Relaxed structures: Ge2N2O

In Ge2N2O, every Ge atom was replaced by Si or Ti. Each began in the structure of Ge2N2O, and the atoms and the lattice relaxed within its symmetry.

Ti2N2O (Cmc21), held on the lattice of Ge2N2O, relaxed in PBEsol (VASP):
{"group": "Cmc2_1", "cell": {"a": 9.344, "b": 5.783, "c": 5.127}, "sites": [["N", "8b", 0.1881, 0.1354, 0.7419], ["O", "4a", 0, 0.2906, 0.2911], ["Ti", "8b", 0.1697, 0.1663, 0.3766]]}
